Relaxed structures: Hf2ZrNbO8

Shear strain was applied to Hf2ZrNbO8 between [001] and [010]. The strain is the decrease of the right angle between them, in hundredths of a radian. Indices refer to the conventional cell of the ordered crystal (Amm2). On the tetragonal axes of the simpler crystal in which Nb and Zr aren't told apart, [001] is of the type <001> and [010] is of the type <100>. Only the atoms relaxed in the strained cells.

Hf2ZrNbO8 (Amm2), relaxed in LDA (SIESTA):
{"group": "Amm2", "cell": {"a": 3.535, "b": 7.072, "c": 10.092}, "sites": [["Hf", "4d", 0, 0.2477, 0.7504], ["Nb", "2b", 0.5, 0, 0.0013], ["O", "2a", 0, 0, 0.1008], ["O", "2a", 0, 0, 0.3529], ["O", "2a", 0, 0, 0.6078], ["O", "2a", 0, 0, 0.8575], ["O", "4e", 0.5, 0.2464, 0.8947], ["O", "4e", 0.5, 0.2468, 0.145], ["Zr", "2b", 0.5, 0, 0.4993]]}

Hf2ZrNbO8 (Amm2), +1.5% shear strain between [001] and [010], relaxed in PBEsol (Quantum ESPRESSO):
{"group": "Pm", "cell": {"a": 6.18, "b": 3.557, "c": 6.267, "beta": 110.28}, "sites": [["Hf", "1a", 0.4993, 0, 0.9988], ["Hf", "1a", 0.9941, 0, 0.4918], ["Nb", "1b", 0.0028, 0.5, 0.9986], ["O", "1a", 0.0992, 0, 0.9079], ["O", "1a", 0.3486, 0, 0.6494], ["O", "1a", 0.6056, 0, 0.398], ["O", "1a", 0.8528, 0, 0.1446], ["O", "1b", 0.1434, 0.5, 0.346], ["O", "1b", 0.3985, 0.5, 0.1021], ["O", "1b", 0.6516, 0.5, 0.8543], ["O", "1b", 0.9038, 0.5, 0.6067], ["Zr", "1b", 0.5004, 0.5, 0.5019]]}

Hf2ZrNbO8 (Amm2), +1.5% shear strain between [001] and [010], relaxed in LDA (SIESTA):
{"group": "Pm", "cell": {"a": 6.12, "b": 3.535, "c": 6.207, "beta": 110.0}, "sites": [["Hf", "1a", 0.4999, 0, 0.9996], ["Hf", "1a", 0.9956, 0, 0.4939], ["Nb", "1b", 0.0027, 0.5, 0.9995], ["O", "1a", 0.1017, 0, 0.9005], ["O", "1a", 0.3525, 0, 0.6471], ["O", "1a", 0.608, 0, 0.3929], ["O", "1a", 0.8571, 0, 0.1421], ["O", "1b", 0.1403, 0.5, 0.3506], ["O", "1b", 0.3937, 0.5, 0.1038], ["O", "1b", 0.6476, 0.5, 0.8582], ["O", "1b", 0.9003, 0.5, 0.6096], ["Zr", "1b", 0.5006, 0.5, 0.5023]]}

Hf2ZrNbO8 (Amm2), +3% shear strain between [001] and [010], relaxed in PBEsol (Quantum ESPRESSO):
{"group": "Pm", "cell": {"a": 6.136, "b": 3.557, "c": 6.311, "beta": 110.29}, "sites": [["Hf", "1a", 0.4956, 0, 0.9954], ["Hf", "1a", 0.9912, 0, 0.4876], ["Nb", "1b", 0.0038, 0.5, 0.9995], ["O", "1a", 0.1013, 0, 0.911], ["O", "1a", 0.3477, 0, 0.6488], ["O", "1a", 0.6065, 0, 0.3998], ["O", "1a", 0.8517, 0, 0.1435], ["O", "1b", 0.1424, 0.5, 0.3449], ["O", "1b", 0.4011, 0.5, 0.1044], ["O", "1b", 0.6506, 0.5, 0.8534], ["O", "1b", 0.9063, 0.5, 0.6083], ["Zr", "1b", 0.5018, 0.5, 0.5032]]}

Hf2ZrNbO8 (Amm2), +3% shear strain between [001] and [010], relaxed in LDA (SIESTA):
{"group": "Pm", "cell": {"a": 6.077, "b": 3.535, "c": 6.251, "beta": 110.0}, "sites": [["Hf", "1a", 0.4971, 0, 0.9972], ["Hf", "1a", 0.9936, 0, 0.4908], ["Nb", "1b", 0.0038, 0.5, 0.0007], ["O", "1a", 0.1019, 0, 0.9016], ["O", "1a", 0.3523, 0, 0.6471], ["O", "1a", 0.6079, 0, 0.3935], ["O", "1a", 0.8566, 0, 0.1419], ["O", "1b", 0.1398, 0.5, 0.3496], ["O", "1b", 0.3955, 0.5, 0.1053], ["O", "1b", 0.6469, 0.5, 0.8575], ["O", "1b", 0.9022, 0.5, 0.6106], ["Zr", "1b", 0.5024, 0.5, 0.504]]}

Hf2ZrNbO8 (Amm2), +4.5% shear strain between [001] and [010], relaxed in PBEsol (Quantum ESPRESSO):
{"group": "Pm", "cell": {"a": 6.092, "b": 3.557, "c": 6.355, "beta": 110.3}, "sites": [["Hf", "1a", 0.4928, 0, 0.9924], ["Hf", "1a", 0.989, 0, 0.4843], ["Nb", "1b", 0.0052, 0.5, 0.0011], ["O", "1a", 0.1018, 0, 0.9126], ["O", "1a", 0.3472, 0, 0.6486], ["O", "1a", 0.6066, 0, 0.4012], ["O", "1a", 0.851, 0, 0.143], ["O", "1b", 0.1419, 0.5, 0.344], ["O", "1b", 0.403, 0.5, 0.1059], ["O", "1b", 0.65, 0.5, 0.853], ["O", "1b", 0.9079, 0.5, 0.6088], ["Zr", "1b", 0.5036, 0.5, 0.5051]]}

Hf2ZrNbO8 (Amm2), +4.5% shear strain between [001] and [010], relaxed in LDA (SIESTA):
{"group": "Pm", "cell": {"a": 6.033, "b": 3.535, "c": 6.294, "beta": 110.01}, "sites": [["Hf", "1a", 0.4946, 0, 0.9945], ["Hf", "1a", 0.9913, 0, 0.4877], ["Nb", "1b", 0.0051, 0.5, 0.0022], ["O", "1a", 0.102, 0, 0.903], ["O", "1a", 0.3519, 0, 0.6471], ["O", "1a", 0.6076, 0, 0.3945], ["O", "1a", 0.8562, 0, 0.1417], ["O", "1b", 0.1392, 0.5, 0.3486], ["O", "1b", 0.3978, 0.5, 0.1069], ["O", "1b", 0.6463, 0.5, 0.8568], ["O", "1b", 0.9043, 0.5, 0.6114], ["Zr", "1b", 0.5038, 0.5, 0.5055]]}
